Cubic CsGaCl3 from first principles

This crystal was modelled from CsTlCl3 (P1) by replacing Tl by Ga.

How was it computed?
Structure relaxed by r2SCAN in the program VASP. Relaxed separately: PBEsol (GPAW) and the machine-learned potential MACE-MPA-0.

Computing times, on virtual CPUs of a shared Intel Xeon server
Method | k-points | One run
r2SCAN (VASP) | 7×7×7 | not given
r2SCAN (GPAW) | 7×7×7 | 3 min on 4 CPUs
PBEsol (GPAW) | 7×7×7 | 2.2 min on 2 CPUs
MS2 (GPAW) | 7×7×7 | 6.2 min on 2 CPUs
MACE-MPA-0 | n/a | under 1 s on 1 CPU
One run is the wall time to compute the 5-atom cell from scratch, at fixed geometry with those k-points, plus any analysis of its bands, orbitals and charges, which differs between methods.

A machine-learned potential finds that this structure, once disturbed, distorts and gains at least 53 meV per atom. The density of states is a broadened average over interpolated bands, and can be 20% or more from the value at the Fermi level itself.

Where are the atoms?
The crystal is cubic (Pm-3m). Its primitive cell in fractional coordinates:
a, b, c = 5.145, 5.145, 5.145 Å; α, β, γ = 90°, 90°, 90°
Cl 0 0.512 0.502
Cl 0.5 0.012 0.502
Cl 0.5 0.512 0.002
Cs 0 0.012 0.002
Ga 0.5 0.512 0.502

What does the calculation predict?
Property | r2SCAN | PBEsol | MACE-MPA-0
Formation energy (eV/atom) | −1.576 | −1.471 | −1.481
Volume per atom (Å³) | 27.24 | 26.46 | 28.61
Bulk modulus (GPa) | n/a | n/a | 32
Density of states at E_F (states/eV per atom) | 0.17 | 0.18 | n/a
Shear modulus (GPa) | n/a | n/a | 13
Debye temperature from elasticity (K) | n/a | n/a | 205
Highest phonon at Γ (cm⁻¹) | n/a | 179 | 155

It has no band gap in r2SCAN, and the states at the Fermi level are mainly Ga s and Cl p.

What is known of its stability?
At 0 K, PBEsol finds no imaginary vibration at the zone centre, though MACE-MPA-0 finds it unstable, with imaginary vibration at the zone centre (down to 94i cm⁻¹).